Ba3SrO2Cl4 (Cm)

This crystal was modelled from Sr2OI2 (C2/c) by replacing 75% of the Sr by Ba in an ordered pattern, then replacing I by Cl.

VASP relaxed the cell in PBE, with PBE PAW potentials (O, Cl, Sr_sv, Ba_sv), a 520 eV cutoff, Gaussian smearing of 0.02 eV. That geometry also served for the hybrid HSE06@PBE (GPAW) and r2SCAN (VASP). A copy was also relaxed with the machine-learned potential MACE-MPA-0.

Computing times, on virtual CPUs of a shared server
Method | k-points | One run
PBE (VASP) | 4×4×4 | not given
r2SCAN (VASP) | 4×4×4 | not given
HSE06@PBE (GPAW) | 2×2×2 | 3 min on 4 CPUs
MACE-MPA-0 | n/a | under 1 s on 1 CPU
One run is the wall time to compute the 10-atom cell from scratch, at fixed geometry with those k-points, plus any analysis of its bands, orbitals and charges, which differs between methods.

Property | PBE | HSE06@PBE | MACE-MPA-0 | r2SCAN
Band gap (eV) | 3.54 | 5.00 | n/a | 3.87
Formation energy (eV/atom) | −2.602 | n/a | −2.704 | n/a
Volume per atom (Å³) | 29.27 | n/a | 29.60 | n/a

In PBE the gap is nearly direct; the valence edge is mainly O p.

At 0 K, MACE-MPA-0 finds it unstable, with imaginary vibration at the zone centre (down to 51i cm⁻¹).

The crystal is monoclinic (Cm). Its primitive cell in extended XYZ format, in Å:
10
Lattice="3.2823 7.0269 0.2477 3.2823 3.5496 -6.2194 -6.5645 0 0" pbc="T T T"
O 1.618 5.214 -2.985
O -1.618 5.214 -2.985
Ba 0 7.033 -2.285
Ba -3.282 4.867 -1.122
Ba 3.282 5.639 -4.854
Sr 0 3.623 -3.698
Cl 0 1.187 -1.885
Cl 0 5.497 -6.122
Cl 0 9.491 -4.265
Cl 3.282 8.668 -5.878

Ba has 5 Cl at 3.16 to 3.60 and 2 O at 2.52 to 2.54 Å; Sr has 3 Cl at 3.04 to 3.13 and 2 O at 2.38 Å.